Relaxed structures: TiIr8

Films of TiIr8 with (110) faces were cut to different thicknesses. Each has the bulk's composition, and bare surfaces. Indices refer to the conventional cell of the ordered crystal (I4/mmm). On the cubic axes of the simpler crystal in which Ti and Ir aren't told apart, (110) is of the type {100}. The in-plane lattice was held at the bulk's, and all atoms relaxed.

TiIr8 (I4/mmm), relaxed in PBEsol (VASP):
{"group": "I4/mmm", "cell": {"a": 8.127, "c": 3.846}, "sites": [["Ir", "8h", 0.1654, 0.1654, 0.5], ["Ir", "8i", 0, 0.3309, 0], ["Ti", "2a", 0, 0, 0]]}

The (110) surface of TiIr8 (I4/mmm), 5.7 Å film, relaxed in r2SCAN (VASP):
9
Lattice="6.094 0.0011 0 -1.2268 3.6659 0 0 0 16.8031" pbc="T T F"
Ir 0 0 6.583
Ir 3.675 1.23 6.589
Ir 1.192 2.437 6.589
Ir 1.813 0.607 8.402
Ti -0.613 1.833 8.402
Ir 3.055 3.06 8.402
Ir 0 0 10.22
Ir 3.675 1.23 10.214
Ir 1.192 2.437 10.214

The (110) surface of TiIr8 (I4/mmm), 5.7 Å film, relaxed in PBEsol (VASP):
9
Lattice="6.0597 0.0001 0 -1.2204 3.6471 0 0 0 16.8031" pbc="T T F"
Ir 0 0 6.595
Ir 3.66 1.225 6.594
Ir 1.18 2.423 6.594
Ir 1.809 0.605 8.402
Ti -0.61 1.824 8.402
Ir 3.03 3.042 8.402
Ir 0 0 10.208
Ir 3.66 1.225 10.209
Ir 1.18 2.423 10.209

The (110) surface of TiIr8 (I4/mmm), 11.5 Å film, relaxed in r2SCAN (VASP):
18
Lattice="6.094 0.0011 0 -1.2268 3.6659 0 0 0 22.5495" pbc="T T F"
Ir 0 0 6.559
Ir 3.671 1.228 6.564
Ir 1.196 2.439 6.564
Ir 1.815 0.607 8.377
Ti -0.613 1.833 8.352
Ir 3.053 3.06 8.377
Ir 0 0 10.304
Ir 3.662 1.225 10.302
Ir 1.206 2.442 10.302
Ir 1.819 0.609 12.248
Ir -0.613 1.833 12.245
Ir 3.048 3.058 12.248
Ti 0 0 14.198
Ir 3.666 1.227 14.172
Ir 1.201 2.44 14.172
Ir 1.81 0.606 15.985
Ir -0.613 1.833 15.991
Ir 3.057 3.061 15.985

The (110) surface of TiIr8 (I4/mmm), 11.5 Å film, relaxed in PBEsol (VASP):
18
Lattice="6.0597 0.0001 0 -1.2204 3.6471 0 0 0 22.5495" pbc="T T F"
Ir 0 0 6.583
Ir 3.652 1.222 6.586
Ir 1.188 2.425 6.586
Ir 1.808 0.605 8.395
Ti -0.61 1.824 8.359
Ir 3.031 3.042 8.395
Ir 0 0 10.311
Ir 3.641 1.218 10.307
Ir 1.198 2.429 10.307
Ir 1.808 0.605 12.242
Ir -0.61 1.824 12.239
Ir 3.031 3.042 12.242
Ti 0 0 14.191
Ir 3.641 1.219 14.155
Ir 1.198 2.429 14.155
Ir 1.798 0.602 15.963
Ir -0.61 1.824 15.966
Ir 3.042 3.046 15.963

The (110) surface of TiIr8 (I4/mmm), 17.2 Å film, relaxed in r2SCAN (VASP):
27
Lattice="6.094 0.0011 0 -1.2268 3.6659 0 0 0 28.296" pbc="T T F"
Ir 0 0 6.54
Ir 3.675 1.23 6.546
Ir 1.192 2.437 6.546
Ti -0.613 1.833 8.344
Ir 1.817 0.608 8.358
Ir 3.05 3.059 8.358
Ir 0 0 10.278
Ir 3.668 1.227 10.285
Ir 1.199 2.44 10.285
Ir 1.82 0.609 12.235
Ir -0.613 1.833 12.232
Ir 3.047 3.058 12.235
Ti 0 0 14.148
Ir 3.672 1.229 14.148
Ir 1.195 2.438 14.148
Ir 1.82 0.609 16.061
Ir -0.613 1.833 16.064
Ir 3.047 3.058 16.061
Ir 0 0 18.018
Ir 3.668 1.227 18.011
Ir 1.199 2.44 18.011
Ir 1.817 0.608 19.938
Ir 3.05 3.059 19.938
Ti -0.613 1.833 19.952
Ir 0 0 21.756
Ir 3.675 1.23 21.75
Ir 1.192 2.437 21.75

The (110) surface of TiIr8 (I4/mmm), 17.2 Å film, relaxed in PBEsol (VASP):
27
Lattice="6.0597 0.0001 0 -1.2204 3.6471 0 0 0 28.296" pbc="T T F"
Ir 0 0 6.581
Ir 3.655 1.223 6.584
Ir 1.184 2.424 6.584
Ir 1.81 0.606 8.392
Ti -0.61 1.824 8.367
Ir 3.029 3.041 8.392
Ir 0 0 10.299
Ir 3.647 1.22 10.306
Ir 1.192 2.427 10.306
Ir 1.81 0.606 12.244
Ir -0.61 1.824 12.242
Ir 3.029 3.041 12.244
Ti 0 0 14.148
Ir 3.65 1.221 14.148
Ir 1.189 2.426 14.148
Ir 1.81 0.606 16.052
Ir -0.61 1.824 16.054
Ir 3.029 3.041 16.052
Ir 0 0 17.997
Ir 3.647 1.22 17.99
Ir 1.192 2.427 17.99
Ir 1.81 0.606 19.904
Ti -0.61 1.824 19.929
Ir 3.029 3.041 19.904
Ir 0 0 21.715
Ir 3.655 1.223 21.712
Ir 1.184 2.424 21.712

The (110) surface of TiIr8 (I4/mmm), 23.0 Å film, relaxed in r2SCAN (VASP):
36
Lattice="6.094 0.0011 0 -1.2268 3.6659 0 0 0 34.0424" pbc="T T F"
Ir 0 0 6.521
Ir 3.674 1.23 6.529
Ir 1.193 2.437 6.529
Ir 1.817 0.608 8.34
Ti -0.613 1.833 8.324
Ir 3.05 3.059 8.34
Ir 0 0 10.259
Ir 3.668 1.228 10.268
Ir 1.199 2.439 10.268
Ir 1.821 0.609 12.218
Ir -0.613 1.833 12.213
Ir 3.046 3.058 12.218
Ti 0 0 14.14
Ir 3.672 1.229 14.131
Ir 1.196 2.438 14.131
Ir 1.816 0.608 16.044
Ir -0.613 1.833 16.037
Ir 3.052 3.059 16.044
Ir 0 0 18.005
Ir 3.665 1.226 17.998
Ir 1.202 2.441 17.998
Ir 1.809 0.605 19.912
Ti -0.613 1.833 19.902
Ir 3.058 3.062 19.912
Ir 0 0 21.829
Ir 3.659 1.225 21.825
Ir 1.208 2.442 21.825
Ir 1.812 0.606 23.775
Ir -0.613 1.833 23.783
Ir 3.055 3.061 23.775
Ti 0 0 25.718
Ir 3.664 1.226 25.702
Ir 1.204 2.441 25.702
Ir 1.806 0.604 27.514
Ir -0.613 1.833 27.521
Ir 3.061 3.063 27.514

The (110) surface of TiIr8 (I4/mmm), 23.0 Å film, relaxed in PBEsol (VASP):
36
Lattice="6.0597 0.0001 0 -1.2204 3.6471 0 0 0 34.0424" pbc="T T F"
Ir 0 0 6.58
Ir 3.655 1.223 6.584
Ir 1.184 2.424 6.584
Ir 1.81 0.606 8.391
Ti -0.61 1.824 8.366
Ir 3.029 3.041 8.391
Ir 0 0 10.299
Ir 3.648 1.221 10.305
Ir 1.192 2.426 10.305
Ir 1.811 0.606 12.243
Ir -0.61 1.824 12.239
Ir 3.028 3.041 12.243
Ir 3.65 1.221 14.146
Ir 1.19 2.426 14.146
Ti 0 0 14.155
Ir 1.805 0.604 16.049
Ir -0.61 1.824 16.043
Ir 3.034 3.043 16.049
Ir 0 0 17.999
Ir 3.644 1.22 17.993
Ir 1.195 2.428 17.993
Ir 1.8 0.602 19.896
Ti -0.61 1.824 19.888
Ir 3.04 3.045 19.896
Ir 0 0 21.804
Ir 3.638 1.218 21.799
Ir 1.201 2.43 21.799
Ir 1.802 0.603 23.737
Ir -0.61 1.824 23.744
Ir 3.037 3.044 23.737
Ti 0 0 25.676
Ir 3.639 1.218 25.651
Ir 1.2 2.429 25.651
Ir 1.794 0.601 27.459
Ir -0.61 1.824 27.462
Ir 3.045 3.047 27.459
